ReW3Se7Te (P3m1)

ReW3Se7Te was built from TaW3Se7Te (P3m1; itself made from WSe2 by substitution) by replacing Ta by Mo, then replacing Mo by Re.

How was it computed?
r2SCAN+D3(BJ): meta-GGA DFT (our DFT code), gave the structure
HSE06+D3(BJ): hybrid DFT (our DFT code), relaxed for itself
rVV10: plane-wave DFT (our DFT code), relaxed for itself

Computing times, on virtual CPUs of a shared AMD EPYC server
Method | k-points | One run
r2SCAN+D3(BJ) (our DFT code) | 11×11×1 | 77 s on 1 CPU
rVV10 (our DFT code) | 11×11×1 | 43 s on 1 CPU
SCAN (VASP) | 11×11×1 | not given
TASK (VASP) | 11×11×1 | not given
HSE06+D3(BJ) (our DFT code) | 10×10×1 | 84 s on 6 CPUs
One run is the wall time to compute the 12-atom cell from scratch, at fixed geometry with those k-points, plus any analysis of its bands, orbitals and charges, which differs between methods.

A machine-learned potential finds that this structure, once disturbed, distorts and gains at least 11 meV per atom. HSE06+D3(BJ) (our DFT code): In tests on layered crystals, this functional made a layer's own lattice about 1% too small, and put the layers about 3% too close. HSE06+D3(BJ) tends to make a metal's bands too wide and its moments too large, so a GGA is often nearer to measurement. The density of states is a broadened average over interpolated bands, and can be 20% or more from the value at the Fermi level itself.

Where are the atoms?
The crystal is trigonal (P3m1). Its primitive cell in POSCAR format:
ReW3Se7Te
1.0
3.3049 0 0
-1.6524 2.8621 0
0 0 26.5234
Se Te Re W
7 1 1 3
Direct
0.6667 0.3333 0.4401
0 0 0.1938
0.6667 0.3333 0.3148
0.6667 0.3333 0.9326
0 0 0.6863
0.6667 0.3333 0.8072
0 0 0.561
0 0 0.0594
0.6667 0.3333 0.134
0 0 0.3774
0 0 0.8699
0.6667 0.3333 0.6236

What does the calculation predict?
Formation energy (eV/atom): r2SCAN+D3(BJ) gives −0.444, HSE06+D3(BJ) gives −0.470, rVV10 gives −0.301
Volume per atom (Å³): r2SCAN+D3(BJ) gives 20.91, HSE06+D3(BJ) gives 19.21, rVV10 gives 21.82
Bulk modulus (GPa): r2SCAN+D3(BJ) gives 50, HSE06+D3(BJ) gives 68, rVV10 gives 48
Density of states within 0.4 eV of E_F (states/eV per atom): r2SCAN+D3(BJ) gives 0.19, HSE06+D3(BJ) gives 0.14, rVV10 gives 0.21

It has no band gap in r2SCAN+D3(BJ), and the states at the Fermi level are mainly Re d. It has none in HSE06+D3(BJ) either.

What is known of its stability?
At 0 K, rVV10 finds no imaginary vibration at the zone centre.